Computed properties of KAgCdSeS (P-1)

This crystal was modelled from KAgCdSe2 (P2/c) by replacing 50% of the Se by S in an ordered pattern.

Structure relaxed by r2SCAN in a DFT program. Also run on that structure: the hybrid HSE06. Relaxed separately: PBEsol and the machine-learned potential PET-MAD-S 1.6+D3(BJ).

Computing times, on virtual CPUs of a shared AMD EPYC server
Method | k-points | One run
r2SCAN | 4×5×4 | 2.4 min on 1 CPU
PBEsol | 4×5×4 | 86 s on 1 CPU
r2SCAN+D4 | 4×5×4 | 75 s on 1 CPU
HSE06 | 2×3×2 | 82 s on 1 CPU
RS-DDH | 2×3×2 | 84 s on 1 CPU
PET-MAD-S 1.6+D3(BJ) | n/a | under 1 s on 1 CPU
One run is the wall time to compute the 10-atom cell from scratch, at fixed geometry with those k-points, plus any analysis of its bands, orbitals and charges, which differs between methods. One run of RS-DDH leaves out the run for its permittivity.

The formation energy's elemental references include the S8 molecule.

{"space_group": "P-1 (No. 2)", "abc_angstrom": [5.65, 6.993, 7.266], "angles": [75.26, 89.92, 88.51], "sites": [["K", "2i", 0.716, 0.2287, 0.0113], ["S", "2i", 0.1947, 0.0523, 0.2724], ["Se", "2i", 0.1974, 0.4285, 0.7506], ["Ag", "1f", 0.5, 0, 0.5], ["Ag", "1h", 0.5, 0.5, 0.5], ["Cd", "2i", 0.0019, 0.2495, 0.4972]]}

At 0 K, r2SCAN finds a vibration that is very soft or unstable.

Property | r2SCAN | HSE06 | PBEsol | PET-MAD-S 1.6+D3(BJ)
Band gap (eV) | 2.18 | 2.68 | 1.72 | n/a
Formation energy (eV/atom) | −0.805 | n/a | −0.637 | −0.820
Volume per atom (Å³) | 27.76 | n/a | 26.66 | 26.70
Bulk modulus (GPa) | n/a | n/a | 20 | 22
Harmonic-mean electron mass (m_e) | 0.383 | n/a | 0.370 | n/a
Harmonic-mean hole mass (m_e) | 0.95 | n/a | 0.86 | n/a
Long-wavelength refractive index | 2.17 | n/a | 2.31 | n/a
Shear modulus (GPa) | n/a | n/a | 7 | 8
Debye temperature from elasticity (K) | n/a | n/a | 142 | 150

In r2SCAN the gap is indirect; the valence edge is mainly Se p and S p.